Relaxed structures: Ge3Si

In Ge3Si, every Ge atom was replaced by C, Sn or Pb. Each began in the structure of Ge3Si, and the atoms and the lattice relaxed within its symmetry.

C3Si (P63mc), relaxed in PBE (VASP):
{"group": "P6_3mc", "cell": {"a": 2.832, "c": 9.436}, "sites": [["C", "2a", 0, 0, 0.106], ["C", "2b", "1/3", "2/3", 0.6621], ["C", "2b", "1/3", "2/3", 0.827], ["Si", "2a", 0, 0, 0.4049]]}

Sn3Si (P63mc), relaxed in PBE (VASP):
{"group": "P6_3mc", "cell": {"a": 4.485, "c": 14.763}, "sites": [["Si", "2a", 0, 0, 0.4064], ["Sn", "2a", 0, 0, 0.0838], ["Sn", "2b", "1/3", "2/3", 0.6571], ["Sn", "2b", "1/3", "2/3", 0.8526]]}

Sn3Si (P63mc), relaxed in r2SCAN (GPAW):
{"group": "P6_3mc", "cell": {"a": 4.433, "c": 14.579}, "sites": [["Si", "2a", 0, 0, 0.4065], ["Sn", "2a", 0, 0, 0.0845], ["Sn", "2b", "1/3", "2/3", 0.6569], ["Sn", "2b", "1/3", "2/3", 0.852]]}
